CaYPd4In2 (P-6m2)

The starting structure is a calculated one from the Open Quantum Materials Database.

r2SCAN: meta-GGA DFT (our DFT code), gave the structure
PBEsol: plane-wave DFT (our DFT code), relaxed for itself
MACE-MPA-0: machine-learned potential, relaxed for itself
TM: meta-GGA DFT (VASP), relaxed for itself

Computing times, on virtual CPUs of a shared AMD EPYC server
Method | k-points | One run
r2SCAN (our DFT code) | 9×9×4 | 78 s on 1 CPU
PBEsol (our DFT code) | 9×9×4 | 47 s on 1 CPU
SCAN (VASP) | 9×9×4 | not given
TM (VASP) | 9×9×4 | not given
HSE06 (our DFT code) | 7×7×3 | 70 s on 4 CPUs
MACE-MPA-0 | n/a | under 1 s on 1 CPU
One run is the wall time to compute the 8-atom cell from scratch, at fixed geometry with those k-points, plus any analysis of its bands, orbitals and charges, which differs between methods.

The resistivity is only the part that phonons cause in a perfect, ordered crystal, by the Boltzmann equation with harmonic phonons and no thermal expansion. In tests, half of 74 compounds measured 1.1 to 2 times r2SCAN's value, or 1.2 to 2.1 times PBEsol's, in part from their defects. A quarter measured more, carbides often several times as much, and a few about a third less than was computed. The mean over directions is the inverse of the mean conductivity, and is near a polycrystal's value. TM is Tao and Mo's meta-GGA, which comes from an expansion of the density matrix. The density of states is a broadened average over interpolated bands, and can be 20% or more from the value at the Fermi level itself.

Hexagonal, P-6m2 (No. 187), with a = 4.582 Å, c = 8.986 Å
Ca 1e (2/3, 1/3, 0)
Y 1b (0, 0, 1/2)
Pd 2i (2/3, 1/3, 0.338), 2g (0, 0, 0.173)
In 2h (1/3, 2/3, 0.249)

At 0 K, r2SCAN finds no imaginary vibration in a supercell of 144 atoms.

Property | r2SCAN | PBEsol | MACE-MPA-0 | TM
Formation energy (eV/atom) | −0.807 | −0.748 | −0.751 | −0.696
Volume per atom (Å³) | 20.42 | 19.88 | 21.23 | 20.09
Resistivity from phonons at 300 K (mean over directions), in μΩ cm | 13.5 | 13.4 | n/a | n/a
Bulk modulus (GPa) | n/a | 93 | 59 | n/a
Density of states at E_F (states/eV per atom) | 0.49 | 0.51 | n/a | 0.53
Shear modulus (GPa) | n/a | 34 | 28 | n/a
Debye temperature from elasticity (K) | n/a | 250 | 231 | n/a
Highest phonon at Γ (cm⁻¹) | n/a | 210 | 173 | n/a

It has no band gap in r2SCAN. It has none in HSE06 either.